Crystal record: TlSbGe2N4 (I-4)

TlSbGe2N4 was derived from TlBiGe2N4 (I-4; itself made from CdGeN2 by substitution) by replacing Bi by Sb.

Method
PBEsol: plane-wave DFT (VASP), gave the structure
MACE-MPA-0: machine-learned potential, relaxed for itself

Computing times, on virtual CPUs of a shared server
Method | k-points | One run
PBEsol (VASP) | 10×10×10 | 2.2 min on 4 CPUs
SCAN (VASP) | 10×10×10 | 2.4 min on 6 CPUs
MACE-MPA-0 | n/a | under 1 s on 1 CPU
One run is the wall time to compute the 8-atom cell from scratch, at fixed geometry with those k-points, plus any analysis of its bands, orbitals and charges, which differs between methods.

A machine-learned potential finds that this structure, once disturbed, distorts and gains at least 221 meV per atom. The density of states is a broadened average over interpolated bands, and can be 20% or more from the value at the Fermi level itself.

Properties
Method | Formation energy (eV/atom) | Volume per atom (Å³) | Density of states at E_F (states/eV per atom)
PBEsol | 0.342 | 14.53 | 0.43
MACE-MPA-0 | 0.340 | 14.96 | n/a

It has no band gap in PBEsol, and the states at the Fermi level are mainly N p and Sb p. In GPAW, PBEsol gives a formation energy of 0.392 eV/atom.

Stability
At 0 K, MACE-MPA-0 finds it unstable, with imaginary vibration at the zone centre (down to 56i cm⁻¹). In PBEsol it is unstable against its elements.

Structure
The crystal is tetragonal (I-4). Its primitive cell in JSON:
{"lattice_angstrom": [[-2.6582, 2.6582, 4.1138], [2.6582, -2.6582, 4.1138], [2.6582, 2.6582, -4.1138]], "species": ["N", "N", "N", "N", "Ge", "Ge", "Tl", "Sb"], "fractional": [[0.3794, 0.9629, 0.1146], [0.8483, 0.2648, 0.8854], [0.0371, 0.1517, 0.4165], [0.7352, 0.6206, 0.5835], [0.75, 0.25, 0.5], [0.0, 0.0, 0.0], [0.25, 0.75, 0.5], [0.5, 0.5, 0.0]]}